Relaxed structures: RuIrGeSi

In RuIrGeSi, every Ir atom was replaced by Co or Ni. Each began in the structure of RuIrGeSi, and the atoms and the lattice relaxed within its symmetry.

RuIrGeSi (P4mm), relaxed in LAK (VASP):
{"group": "P4mm", "cell": {"a": 2.919, "c": 6.506}, "sites": [["Ge", "1b", 0.5, 0.5, 0.2603], ["Ir", "1a", 0, 0, 0.9729], ["Ru", "1a", 0, 0, 0.5236], ["Si", "1b", 0.5, 0.5, 0.7431]]}

RuCoGeSi (P4mm), relaxed in PBEsol (Quantum ESPRESSO):
{"group": "P4mm", "cell": {"a": 2.917, "c": 5.664}, "sites": [["Co", "1a", 0, 0, 0.9923], ["Ge", "1b", 0.5, 0.5, 0.233], ["Ru", "1a", 0, 0, 0.5126], ["Si", "1b", 0.5, 0.5, 0.7621]]}

RuNiGeSi (P4mm), relaxed in LAK (VASP):
{"group": "P4mm", "cell": {"a": 2.962, "c": 5.867}, "sites": [["Ge", "1b", 0.5, 0.5, 0.2367], ["Ni", "1a", 0, 0, 0.9817], ["Ru", "1a", 0, 0, 0.5212], ["Si", "1b", 0.5, 0.5, 0.7603]]}

RuCoGeSi (P4mm), held on the lattice of RuIrGeSi, spin-polarized, relaxed in PBEsol (Quantum ESPRESSO):
{"group": "P4mm", "cell": {"a": 2.898, "c": 6.366}, "sites": [["Co", "1a", 0, 0, 0.973], ["Ge", "1b", 0.5, 0.5, 0.2436], ["Ru", "1a", 0, 0, 0.5279], ["Si", "1b", 0.5, 0.5, 0.7556]]}
